Relaxed structures: Y3Cu4Si4

In Y3Cu4Si4, a fraction x of the Si atoms was replaced by Ge. Every composition used one cell of 11 atoms with 4 of these sites, and the atoms and the lattice relaxed.

Y3Cu4Si4 (Immm), relaxed in r2SCAN (VASP):
{"group": "Immm", "cell": {"a": 4.131, "b": 6.525, "c": 13.667}, "sites": [["Cu", "8l", 0, 0.3104, 0.3314], ["Si", "4h", 0, 0.1841, 0.5], ["Si", "4i", 0, 0, 0.216], ["Y", "2a", 0, 0, 0], ["Y", "4j", 0, 0.5, 0.1305]]}

Y3Cu4Si4 (Immm), relaxed in PBEsol (VASP):
{"group": "Immm", "cell": {"a": 4.097, "b": 6.473, "c": 13.543}, "sites": [["Cu", "8l", 0, 0.3097, 0.331], ["Si", "4h", 0, 0.1858, 0.5], ["Si", "4i", 0, 0, 0.2162], ["Y", "2a", 0, 0, 0], ["Y", "4j", 0, 0.5, 0.1296]]}

Y3Cu4Si3Ge (Imm2), relaxed in PBEsol (VASP):
{"group": "Imm2", "cell": {"a": 4.1, "b": 13.608, "c": 6.499}, "sites": [["Cu", "4d", 0, 0.326, 0.6907], ["Cu", "4d", 0, 0.331, 0.3104], ["Ge", "2b", 0, 0.5, 0.8098], ["Si", "2b", 0, 0.5, 0.1887], ["Si", "4d", 0, 0.2164, 0.0003], ["Y", "2a", 0, 0, 0.9978], ["Y", "4d", 0, 0.1297, 0.5005]]}

Y3Cu4Si2Ge2 (Cm), relaxed in PBEsol (VASP):
{"group": "Cm", "cell": {"a": 15.124, "b": 4.125, "c": 6.522, "beta": 115.55}, "sites": [["Cu", "2a", 0.1663, 0.5, 0.9799], ["Cu", "2a", 0.171, 0.5, 0.3576], ["Cu", "2a", 0.3277, 0, 0.0223], ["Cu", "2a", 0.3334, 0, 0.6407], ["Ge", "2a", 0.0001, 0.5, 0.3105], ["Ge", "2a", 0.2838, 0.5, 0.7837], ["Si", "2a", 0.0003, 0.5, 0.6883], ["Si", "2a", 0.2167, 0, 0.2173], ["Y", "2a", 0.0008, 0, 0.9986], ["Y", "2a", 0.1298, 0, 0.6301], ["Y", "2a", 0.3701, 0.5, 0.3709]]}

Y3Cu4SiGe3 (Imm2), relaxed in PBEsol (VASP):
{"group": "Imm2", "cell": {"a": 4.148, "b": 13.694, "c": 6.543}, "sites": [["Cu", "4d", 0, 0.3309, 0.6898], ["Cu", "4d", 0, 0.3362, 0.3112], ["Ge", "2b", 0, 0.5, 0.8111], ["Ge", "4d", 0, 0.2168, 0.0001], ["Si", "2b", 0, 0.5, 0.1873], ["Y", "2a", 0, 0, 0.9979], ["Y", "4d", 0, 0.13, 0.5007]]}
